NbMn (Cmmm)

The starting structure is that of W (Im-3m), with W replaced by equal parts of Nb and Mn in one ordered arrangement.

How was it computed?
Our DFT code relaxed the cell in PBE, with our DFT code's soft PAW datasets, plane waves to 420 eV, Gaussian smearing of 0.1 eV. That geometry also served for rSCAN (VASP) and all-electron LDA (FLEUR).

Computing times, on virtual CPUs of a shared Intel Xeon (Granite Rapids) server
Method | k-points | One run
PBE (our DFT code) | 16×16×10 | 2 min on 1 CPU
LDA (FLEUR) | 16×16×10 | not given
rSCAN (VASP) | 16×16×10 | not given
One run is the wall time to compute the 2-atom cell from scratch, at fixed geometry with those k-points, plus any analysis of its bands, orbitals and charges, which differs between methods.

The density of states is a broadened average over interpolated bands, and can be 20% or more from the value at the Fermi level itself. The formation energy's elemental references include antiferromagnetic fcc Mn. Bulk NbMn was computed with parallel spins. At its relaxed geometry under PBE, the lower of two antiparallel starts ends within 15 meV per magnetic atom, so the true order is left open.

Where are the atoms?
data_NbMn
_symmetry_space_group_name_H-M 'Cmmm'
_symmetry_Int_Tables_number 65
_cell_length_a 3.174
_cell_length_b 4.522
_cell_length_c 4.076
_cell_angle_alpha 90
_cell_angle_beta 90
_cell_angle_gamma 90
loop_
_atom_site_label
_atom_site_fract_x
_atom_site_fract_y
_atom_site_fract_z
Mn1 0 0 0
Nb1 0 0.5 0.5

What does the calculation predict?
Formation energy (eV/atom): PBE gives 0.090
Spin moment per atom (μB): PBE gives 0.35, rSCAN gives 1.12, LDA gives 0.19
Volume per atom (Å³): PBE gives 14.63
Bulk modulus (GPa): PBE gives 181
Density of states at E_F (states/eV per atom): PBE gives 1.17, rSCAN gives 1.04, LDA gives 1.22

It has no band gap in PBE, and the states at the Fermi level are mainly Mn d. The machine-learned potential MACE-MPA-0 has no result, as its cell changes shape by over a third as it relaxes.

What is known of its stability?
At 0 K, PBE finds no imaginary vibration at the zone centre. In PBE it is unstable against its elements.